Relaxed structures: Ga3AlN4

Biaxial strain was applied to Ga3AlN4 in the (0001) plane. Positive strain is tensile. Indices refer to the conventional cell of the ordered crystal (R-3m). On the cubic axes of the simpler crystal in which Al and Ga aren't told apart, (0001) is of the type {111}. The atoms and the rest of the lattice relaxed, so that the only stress is the imposed one.

Ga3AlN4 (R-3m), relaxed in PBE (Quantum ESPRESSO):
{"group": "R-3m", "cell": {"a": 2.985, "c": 29.272}, "sites": [["Al", "3a", 0, 0, 0], ["Ga", "3b", 0, 0, 0.5], ["Ga", "6c", 0, 0, 0.2512], ["N", "6c", 0, 0, 0.1244], ["N", "6c", 0, 0, 0.3725]]}

Ga3AlN4 (R-3m), -0.75% biaxial strain in the (0001) plane, relaxed in PBE (Quantum ESPRESSO):
{"group": "R-3m", "cell": {"a": 2.962, "c": 29.333}, "sites": [["Al", "3a", 0, 0, 0], ["Ga", "3b", 0, 0, 0.5], ["Ga", "6c", 0, 0, 0.2512], ["N", "6c", 0, 0, 0.1244], ["N", "6c", 0, 0, 0.3725]]}

Ga3AlN4 (R-3m), +0.75% biaxial strain in the (0001) plane, relaxed in PBE (Quantum ESPRESSO):
{"group": "R-3m", "cell": {"a": 3.007, "c": 29.222}, "sites": [["Al", "3a", 0, 0, 0], ["Ga", "3b", 0, 0, 0.5], ["Ga", "6c", 0, 0, 0.2512], ["N", "6c", 0, 0, 0.1244], ["N", "6c", 0, 0, 0.3725]]}

Ga3AlN4 (R-3m), +1.5% biaxial strain in the (0001) plane, relaxed in PBE (Quantum ESPRESSO):
{"group": "R-3m", "cell": {"a": 3.03, "c": 29.163}, "sites": [["Al", "3a", 0, 0, 0], ["Ga", "3b", 0, 0, 0.5], ["Ga", "6c", 0, 0, 0.2512], ["N", "6c", 0, 0, 0.1244], ["N", "6c", 0, 0, 0.3725]]}

Ga3AlN4 (R-3m), +1.5% biaxial strain in the (0001) plane, other dimensions held, relaxed in PBE (Quantum ESPRESSO):
{"group": "R-3m", "cell": {"a": 3.03, "c": 29.272}, "sites": [["Al", "3a", 0, 0, 0], ["Ga", "3b", 0, 0, 0.5], ["Ga", "6c", 0, 0, 0.2512], ["N", "6c", 0, 0, 0.1244], ["N", "6c", 0, 0, 0.3725]]}
